Relaxed structures: Ba2MgAsSb

Films of Ba2MgAsSb with (100) faces were cut to different thicknesses. Each has the bulk's composition, and bare surfaces. Indices refer to the conventional cell of the ordered crystal (Cmc21). The in-plane lattice was held at the bulk's, and all atoms relaxed.

Ba2MgAsSb (Cmc21), relaxed in PBEsol:
{"group": "Cmc2_1", "cell": {"a": 4.743, "b": 18.111, "c": 7.92}, "sites": [["As", "4a", 0, 0.4447, 0.2026], ["Ba", "4a", 0, 0.0315, 0.9986], ["Ba", "4a", 0, 0.1959, 0.6989], ["Mg", "4a", 0, 0.409, 0.858], ["Sb", "4a", 0, 0.1708, 0.2729]]}

Ba2MgAsSb (Cmc21), relaxed in r2SCAN:
{"group": "Cmc2_1", "cell": {"a": 4.796, "b": 18.356, "c": 8.054}, "sites": [["As", "4a", 0, 0.4452, 0.2], ["Ba", "4a", 0, 0.0317, 0.9974], ["Ba", "4a", 0, 0.1963, 0.6984], ["Mg", "4a", 0, 0.4093, 0.8597], ["Sb", "4a", 0, 0.169, 0.2755]]}

The (100) surface of Ba2MgAsSb (Cmc21), 4.7 Å film, relaxed in HSE06:
20
Lattice="8.0723 0 0 0 18.2991 0 0 0 15.3717" pbc="T T F"
Ba 4.327 7.498 3.976
Ba 0.291 10.801 3.976
As 1.573 8.204 5.213
As 5.609 10.095 5.213
Sb 6.044 5.509 5.998
Mg 7.126 8.087 6.009
Mg 3.09 10.213 6.009
Sb 2.007 12.79 5.998
Ba 1.362 5.2 6.457
Ba 5.398 13.099 6.457
Ba 5.398 3.95 8.914
Ba 1.362 14.349 8.914
Mg 3.09 1.063 9.363
Sb 2.007 3.641 9.374
Sb 6.044 14.658 9.374
Mg 7.126 17.236 9.363
As 5.609 0.946 10.159
As 1.573 17.354 10.159
Ba 0.291 1.652 11.396
Ba 4.327 16.647 11.396

The (100) surface of Ba2MgAsSb (Cmc21), 4.7 Å film, relaxed in PBEsol:
20
Lattice="7.9205 0 0 0 18.1109 0 0 0 15.3717" pbc="T T F"
Ba 4.261 7.457 4.014
Ba 0.301 10.654 4.014
As 1.553 8.097 5.287
As 5.513 10.014 5.287
Sb 5.889 5.425 6.023
Sb 1.928 12.686 6.023
Mg 6.982 7.993 6.109
Mg 3.022 10.118 6.109
Ba 1.362 5.1 6.411
Ba 5.322 13.011 6.411
Ba 5.322 3.956 8.96
Ba 1.362 14.155 8.96
Mg 3.022 1.062 9.263
Sb 1.928 3.63 9.348
Sb 5.889 14.481 9.348
Mg 6.982 17.049 9.263
As 5.513 0.959 10.085
As 1.553 17.152 10.085
Ba 0.301 1.599 11.358
Ba 4.261 16.512 11.358

The (100) surface of Ba2MgAsSb (Cmc21), 4.7 Å film, relaxed in r2SCAN:
20
Lattice="8.0541 0 0 0 18.3567 0 0 0 15.3717" pbc="T T F"
Ba 4.313 7.521 3.946
Ba 0.286 10.835 3.946
As 1.565 8.239 5.209
As 5.592 10.118 5.209
Sb 6.015 5.54 6.007
Mg 7.109 8.115 6
Mg 3.082 10.242 6
Sb 1.988 12.817 6.007
Ba 1.383 5.219 6.445
Ba 5.41 13.138 6.445
Ba 5.41 3.959 8.927
Ba 1.383 14.397 8.927
Mg 3.082 1.063 9.371
Sb 1.988 3.638 9.365
Sb 6.015 14.718 9.365
Mg 7.109 17.293 9.371
As 5.592 0.939 10.162
As 1.565 17.417 10.162
Ba 0.286 1.657 11.425
Ba 4.313 16.7 11.425

The (100) surface of Ba2MgAsSb (Cmc21), 7.1 Å film, relaxed in HSE06:
30
Lattice="8.0723 0 0 0 18.2991 0 0 0 17.7434" pbc="T T F"
Mg 2.995 0.91 6.232
Mg 7.031 17.389 6.232
Sb 6.385 6.367 6.277
Sb 2.348 11.932 6.277
As 5.526 1.133 6.561
Ba 1.487 5.204 6.618
Ba 5.523 13.095 6.618
As 1.49 17.166 6.561
Ba 4.047 8.749 6.727
Ba 0.011 9.55 6.727
Ba 7.982 0.663 8.872
Sb 2.21 2.945 8.872
Ba 5.487 3.554 8.872
Mg 7.063 6.975 8.872
As 1.708 7.752 8.872
As 5.745 10.547 8.872
Mg 3.027 11.325 8.872
Ba 1.451 14.745 8.872
Sb 6.246 15.354 8.872
Ba 3.946 17.636 8.872
Ba 4.047 8.749 11.016
Ba 0.011 9.55 11.016
Ba 1.487 5.204 11.126
Ba 5.523 13.095 11.126
As 5.526 1.133 11.182
As 1.49 17.166 11.182
Mg 2.995 0.91 11.512
Sb 6.385 6.367 11.467
Sb 2.348 11.932 11.467
Mg 7.031 17.389 11.512

The (100) surface of Ba2MgAsSb (Cmc21), 7.1 Å film, relaxed in PBEsol:
30
Lattice="7.9205 0 0 0 18.1109 0 0 0 17.7434" pbc="T T F"
Mg 2.906 0.987 6.308
Sb 6.244 6.269 6.298
Sb 2.284 11.842 6.298
Mg 6.866 17.124 6.308
As 5.453 1.145 6.619
As 1.493 16.966 6.619
Ba 1.503 5.218 6.683
Ba 3.95 8.668 6.662
Ba 7.911 9.443 6.662
Ba 5.463 12.893 6.683
Ba 7.831 0.665 8.872
Sb 2.205 2.918 8.872
Ba 5.473 3.547 8.872
Mg 6.797 7.067 8.872
As 1.681 7.807 8.872
As 5.641 10.304 8.872
Mg 2.837 11.044 8.872
Ba 1.513 14.564 8.872
Sb 6.166 15.193 8.872
Ba 3.87 17.446 8.872
As 5.453 1.145 11.125
Ba 1.503 5.218 11.06
Ba 3.95 8.668 11.082
Ba 7.911 9.443 11.082
Ba 5.463 12.893 11.06
As 1.493 16.966 11.125
Mg 2.906 0.987 11.435
Sb 6.244 6.269 11.446
Sb 2.284 11.842 11.446
Mg 6.866 17.124 11.435

The (100) surface of Ba2MgAsSb (Cmc21), 7.1 Å film, relaxed in r2SCAN:
30
Lattice="8.0541 0 0 0 18.3567 0 0 0 17.7434" pbc="T T F"
Mg 2.985 0.922 6.228
Mg 7.012 17.435 6.228
Sb 6.352 6.369 6.287
Sb 2.325 11.988 6.287
As 5.512 1.121 6.561
Ba 1.516 5.222 6.594
Ba 5.543 13.135 6.594
As 1.485 17.235 6.561
Ba 4.023 8.779 6.73
Ba 8.05 9.577 6.73
Ba 7.954 0.676 8.872
Sb 2.199 2.964 8.872
Ba 5.491 3.549 8.872
Mg 7.067 6.957 8.872
As 1.694 7.759 8.872
As 5.721 10.597 8.872
Mg 3.04 11.4 8.872
Ba 1.464 14.808 8.872
Sb 6.226 15.392 8.872
Ba 3.927 17.68 8.872
Ba 4.023 8.779 11.014
Ba 8.05 9.577 11.014
Ba 1.516 5.222 11.149
Ba 5.543 13.135 11.149
As 5.512 1.121 11.183
As 1.485 17.235 11.183
Mg 2.985 0.922 11.515
Sb 6.352 6.369 11.457
Sb 2.325 11.988 11.457
Mg 7.012 17.435 11.515

The (100) surface of Ba2MgAsSb (Cmc21), 9.5 Å film, relaxed in HSE06:
40
Lattice="8.0723 0 0 0 18.2991 0 0 0 20.1151" pbc="T T F"
Sb 6.332 6.285 6.013
Sb 2.296 12.014 6.013
Ba 3.955 8.713 6.054
Ba 7.991 9.587 6.054
Mg 3.084 1.104 6.886
Ba 1.413 5.344 6.855
Ba 5.449 12.955 6.855
Mg 7.12 17.195 6.886
As 5.654 0.98 7.106
As 1.618 17.319 7.106
As 1.632 8.184 8.298
As 5.668 10.115 8.298
Ba 5.562 3.839 8.412
Ba 1.526 14.46 8.412
Mg 6.889 7.491 8.495
Mg 2.853 10.808 8.495
Sb 2.345 3.057 9.096
Sb 6.382 15.242 9.096
Ba 8.031 0.758 9.4
Ba 3.995 17.541 9.4
Ba 3.995 8.392 10.715
Ba 8.031 9.908 10.715
Sb 6.382 6.093 11.019
Sb 2.345 12.206 11.019
Mg 2.853 1.659 11.62
Mg 6.889 16.64 11.62
Ba 1.526 5.31 11.703
Ba 5.562 12.989 11.703
As 5.668 0.965 11.817
As 1.632 17.334 11.817
As 1.618 8.169 13.01
As 5.654 10.13 13.01
Mg 7.12 8.046 13.229
Mg 3.084 10.253 13.229
Ba 5.449 3.805 13.26
Ba 1.413 14.494 13.26
Ba 7.991 0.437 14.061
Sb 2.296 2.864 14.102
Sb 6.332 15.435 14.102
Ba 3.955 17.862 14.061

The (100) surface of Ba2MgAsSb (Cmc21), 9.5 Å film, relaxed in PBEsol:
40
Lattice="7.9205 0 0 0 18.1109 0 0 0 20.1151" pbc="T T F"
Sb 6.18 6.203 6.072
Ba 3.856 8.638 6.111
Ba 7.816 9.473 6.111
Sb 2.22 11.908 6.072
Ba 1.431 5.306 6.839
Ba 5.391 12.805 6.839
Mg 3.007 1.141 6.886
Mg 6.967 16.97 6.886
As 5.573 0.996 7.117
As 1.613 17.115 7.117
As 1.601 8.085 8.348
As 5.561 10.026 8.348
Ba 5.495 3.792 8.466
Mg 6.754 7.395 8.543
Mg 2.794 10.716 8.543
Ba 1.535 14.319 8.466
Sb 2.281 3.054 9.072
Sb 6.241 15.057 9.072
Ba 7.877 0.741 9.375
Ba 3.917 17.37 9.375
Ba 3.917 8.314 10.74
Ba 7.877 9.797 10.74
Sb 6.241 6.002 11.043
Sb 2.281 12.109 11.043
Mg 2.794 1.661 11.572
Ba 1.535 5.264 11.649
Ba 5.495 12.847 11.649
Mg 6.754 16.45 11.572
As 5.561 0.97 11.767
As 1.601 17.141 11.767
As 1.613 8.06 12.998
As 5.573 10.051 12.998
Mg 6.967 7.914 13.229
Mg 3.007 10.197 13.229
Ba 5.391 3.749 13.276
Ba 1.431 14.362 13.276
Ba 7.816 0.417 14.005
Sb 2.22 2.853 14.043
Sb 6.18 15.258 14.043
Ba 3.856 17.693 14.005

The (100) surface of Ba2MgAsSb (Cmc21), 9.5 Å film, relaxed in r2SCAN:
40
Lattice="8.0541 0 0 0 18.3567 0 0 0 20.1151" pbc="T T F"
Sb 6.301 6.292 6.036
Sb 2.274 12.065 6.036
Ba 3.933 8.743 6.055
Ba 7.96 9.614 6.055
Ba 1.447 5.364 6.818
Ba 5.474 12.993 6.818
Mg 3.069 1.114 6.873
Mg 7.096 17.242 6.873
As 5.633 0.969 7.091
As 1.605 17.387 7.091
As 1.618 8.209 8.307
As 5.645 10.147 8.307
Ba 5.577 3.826 8.429
Ba 1.55 14.531 8.429
Mg 6.883 7.502 8.509
Mg 2.856 10.855 8.509
Sb 2.332 3.072 9.08
Sb 6.359 15.284 9.08
Ba 8.004 0.766 9.389
Ba 3.977 17.59 9.389
Ba 3.977 8.412 10.726
Ba 8.004 9.945 10.726
Sb 6.359 6.106 11.035
Sb 2.332 12.251 11.035
Mg 2.856 1.677 11.606
Mg 6.883 16.68 11.606
Ba 1.55 5.353 11.686
Ba 5.577 13.004 11.686
As 5.645 0.969 11.808
As 1.618 17.388 11.808
As 1.605 8.209 13.024
As 5.633 10.148 13.024
Mg 7.096 8.064 13.242
Mg 3.069 10.293 13.242
Ba 5.474 3.814 13.297
Ba 1.447 14.543 13.297
Ba 7.96 0.436 14.06
Sb 2.274 2.886 14.079
Sb 6.301 15.47 14.079
Ba 3.933 17.921 14.06
